Relaxed structures: AuZn2Ga

Films of AuZn2Ga with (110) faces were cut to different thicknesses. Each has the bulk's composition, and bare surfaces. The in-plane lattice was held at the bulk's, and all atoms relaxed.

AuZn2Ga (P4/mmm), relaxed in PBEsol (our DFT code):
{"group": "P4/mmm", "cell": {"a": 3.472, "c": 5.178}, "sites": [["Au", "1a", 0, 0, 0], ["Ga", "1b", 0, 0, 0.5], ["Zn", "2h", 0.5, 0.5, 0.2506]]}

AuZn2Ga (P4/mmm), relaxed in vdW-DF2 (VASP) (doubtful: it relaxed to a cell whose proportions differ from the given one's by over 8%):
{"group": "P4/mmm", "cell": {"a": 3.95, "c": 5.297}, "sites": [["Au", "1a", 0, 0, 0], ["Ga", "1b", 0, 0, 0.5], ["Zn", "2h", 0.5, 0.5, 0.2479]]}

AuZn2Ga (P4/mmm), relaxed in r2SCAN+SOC (our DFT code):
{"group": "P4/mmm", "cell": {"a": 3.505, "c": 5.166}, "sites": [["Au", "1a", 0, 0, 0], ["Ga", "1b", 0, 0, 0.5], ["Zn", "2h", 0.5, 0.5, 0.2503]]}

The (110) surface of AuZn2Ga (P4/mmm), 4.9 Å film, relaxed in r2SCAN (our DFT code):
8
Lattice="5.1799 0 0 0 4.9608 0 0 0 15.4552" pbc="T T F"
Au 0 2.48 6.361
Zn 1.277 0 6.474
Zn 3.903 0 6.474
Ga 2.59 2.48 6.473
Ga 2.59 0 8.982
Zn 1.277 2.48 8.982
Zn 3.903 2.48 8.982
Au 0 0 9.094

The (110) surface of AuZn2Ga (P4/mmm), 4.9 Å film, relaxed in PBEsol (our DFT code):
8
Lattice="5.1784 0 0 0 4.9108 0 0 0 15.4552" pbc="T T F"
Au 0 2.455 6.404
Zn 1.275 0 6.504
Zn 3.903 0 6.504
Ga 2.589 2.455 6.478
Ga 2.589 0 8.977
Zn 1.275 2.455 8.951
Zn 3.903 2.455 8.951
Au 0 0 9.051

The (110) surface of AuZn2Ga (P4/mmm), 4.9 Å film, relaxed in r2SCAN+SOC (our DFT code):
8
Lattice="5.166 0 0 0 4.9572 0 0 0 15.4552" pbc="T T F"
Au 0 2.479 6.366
Zn 1.273 0 6.478
Zn 3.893 0 6.478
Ga 2.583 2.479 6.463
Ga 2.583 0 8.992
Zn 1.273 2.479 8.977
Zn 3.893 2.479 8.977
Au 0 0 9.089

The (110) surface of AuZn2Ga (P4/mmm), 7.4 Å film, relaxed in r2SCAN (our DFT code):
12
Lattice="5.1799 0 0 0 4.9608 0 0 0 17.9103" pbc="T T F"
Ga 2.59 2.48 6.413
Zn 1.283 0 6.452
Zn 3.897 0 6.452
Au 0 2.48 6.465
Au 0 0 8.955
Ga 2.59 0 8.955
Zn 1.295 2.48 8.955
Zn 3.885 2.48 8.955
Au 0 2.48 11.445
Zn 1.283 0 11.459
Zn 3.897 0 11.459
Ga 2.59 2.48 11.497

The (110) surface of AuZn2Ga (P4/mmm), 7.4 Å film, relaxed in PBEsol (our DFT code):
12
Lattice="5.1784 0 0 0 4.9108 0 0 0 17.9103" pbc="T T F"
Ga 2.589 2.455 6.434
Zn 1.281 0 6.481
Zn 3.897 0 6.481
Au 0 2.455 6.51
Au 0 0 8.955
Ga 2.589 0 8.955
Zn 1.296 2.455 8.955
Zn 3.882 2.455 8.955
Zn 1.281 0 11.43
Zn 3.897 0 11.43
Au 0 2.455 11.4
Ga 2.589 2.455 11.476

The (110) surface of AuZn2Ga (P4/mmm), 7.4 Å film, relaxed in vdW-DF2 (VASP):
12
Lattice="5.302 0 0 0 5.5829 0 0 0 17.9103" pbc="T T F"
Ga 2.651 2.791 5.883
Zn 1.298 0 5.966
Zn 4.004 0 5.966
Au 0 2.791 6.447
Au 0 0 8.955
Ga 2.651 0 8.955
Zn 1.352 2.791 8.955
Zn 3.95 2.791 8.955
Au 0 2.791 11.463
Zn 1.298 0 11.944
Zn 4.004 0 11.944
Ga 2.651 2.791 12.027

The (110) surface of AuZn2Ga (P4/mmm), 7.4 Å film, relaxed in r2SCAN+SOC (our DFT code):
12
Lattice="5.166 0 0 0 4.9572 0 0 0 17.9103" pbc="T T F"
Ga 2.583 2.479 6.4
Zn 1.279 0 6.456
Zn 3.887 0 6.456
Au 0 2.479 6.471
Au 0 0 8.955
Ga 2.583 0 8.955
Zn 1.291 2.479 8.955
Zn 3.875 2.479 8.955
Au 0 2.479 11.439
Zn 1.279 0 11.455
Zn 3.887 0 11.455
Ga 2.583 2.479 11.51

The (110) surface of AuZn2Ga (P4/mmm), 9.8 Å film, relaxed in r2SCAN (our DFT code):
16
Lattice="5.1799 0 0 0 4.9608 0 0 0 20.3655" pbc="T T F"
Ga 2.59 2.48 6.328
Zn 1.274 0 6.449
Zn 3.906 0 6.449
Au 0 2.48 6.376
Ga 2.59 0 8.908
Zn 1.303 2.48 8.903
Zn 3.877 2.48 8.903
Au 0 0 9.033
Au 0 2.48 11.332
Zn 1.303 0 11.463
Zn 3.877 0 11.463
Ga 2.59 2.48 11.458
Zn 1.274 2.48 13.916
Zn 3.906 2.48 13.916
Au 0 0 13.989
Ga 2.59 0 14.037

The (110) surface of AuZn2Ga (P4/mmm), 9.8 Å film, relaxed in PBEsol (our DFT code):
16
Lattice="5.1784 0 0 0 4.9108 0 0 0 20.3655" pbc="T T F"
Ga 2.589 2.455 6.368
Zn 1.274 0 6.505
Zn 3.904 0 6.505
Au 0 2.455 6.458
Ga 2.589 0 8.932
Zn 1.307 2.455 8.906
Zn 3.871 2.455 8.906
Au 0 0 9.064
Au 0 2.455 11.302
Ga 2.589 2.455 11.433
Zn 1.307 0 11.459
Zn 3.871 0 11.459
Au 0 0 13.908
Zn 1.274 2.455 13.86
Zn 3.904 2.455 13.86
Ga 2.589 0 13.998

The (110) surface of AuZn2Ga (P4/mmm), 9.8 Å film, relaxed in r2SCAN+SOC (our DFT code):
16
Lattice="5.166 0 0 0 4.9572 0 0 0 20.3655" pbc="T T F"
Ga 2.583 2.479 6.339
Au 0 2.479 6.385
Zn 1.267 0 6.463
Zn 3.899 0 6.463
Ga 2.583 0 8.891
Zn 1.3 2.479 8.898
Zn 3.866 2.479 8.898
Au 0 0 9.05
Au 0 2.479 11.316
Zn 1.3 0 11.467
Zn 3.866 0 11.467
Ga 2.583 2.479 11.474
Zn 1.267 2.479 13.903
Zn 3.899 2.479 13.903
Au 0 0 13.98
Ga 2.583 0 14.026

The (110) surface of AuZn2Ga (P4/mmm), 12.3 Å film, relaxed in r2SCAN (our DFT code):
20
Lattice="5.1799 0 0 0 4.9608 0 0 0 22.8207" pbc="T T F"
Ga 2.59 2.48 6.331
Zn 1.274 0 6.419
Zn 3.906 0 6.419
Au 0 2.48 6.413
Ga 2.59 0 8.863
Zn 1.296 2.48 8.918
Zn 3.884 2.48 8.918
Au 0 0 8.999
Zn 1.317 0 11.41
Zn 3.863 0 11.41
Au 0 2.48 11.41
Ga 2.59 2.48 11.41
Au 0 0 13.822
Zn 1.296 2.48 13.902
Zn 3.884 2.48 13.902
Ga 2.59 0 13.958
Zn 1.274 0 16.401
Zn 3.906 0 16.401
Au 0 2.48 16.408
Ga 2.59 2.48 16.489

The (110) surface of AuZn2Ga (P4/mmm), 12.3 Å film, relaxed in PBEsol (our DFT code):
20
Lattice="5.1784 0 0 0 4.9108 0 0 0 22.8207" pbc="T T F"
Ga 2.589 2.455 6.387
Zn 1.27 0 6.474
Zn 3.909 0 6.474
Au 0 2.455 6.492
Ga 2.589 0 8.89
Zn 1.295 2.455 8.943
Zn 3.883 2.455 8.943
Au 0 0 9.024
Zn 1.315 0 11.41
Zn 3.863 0 11.41
Au 0 2.455 11.41
Ga 2.589 2.455 11.41
Au 0 0 13.796
Ga 2.589 0 13.931
Zn 1.295 2.455 13.877
Zn 3.883 2.455 13.877
Zn 1.27 0 16.346
Zn 3.909 0 16.346
Au 0 2.455 16.329
Ga 2.589 2.455 16.433

The (110) surface of AuZn2Ga (P4/mmm), 12.3 Å film, relaxed in r2SCAN+SOC (our DFT code):
20
Lattice="5.166 0 0 0 4.9572 0 0 0 22.8207" pbc="T T F"
Ga 2.583 2.479 6.323
Zn 1.269 0 6.427
Zn 3.897 0 6.427
Au 0 2.479 6.42
Ga 2.583 0 8.865
Zn 1.291 2.479 8.919
Zn 3.875 2.479 8.919
Au 0 0 9
Zn 1.31 0 11.41
Zn 3.856 0 11.41
Au 0 2.479 11.41
Ga 2.583 2.479 11.41
Au 0 0 13.82
Zn 1.291 2.479 13.901
Zn 3.875 2.479 13.901
Ga 2.583 0 13.956
Zn 1.269 0 16.393
Zn 3.897 0 16.393
Au 0 2.479 16.4
Ga 2.583 2.479 16.498
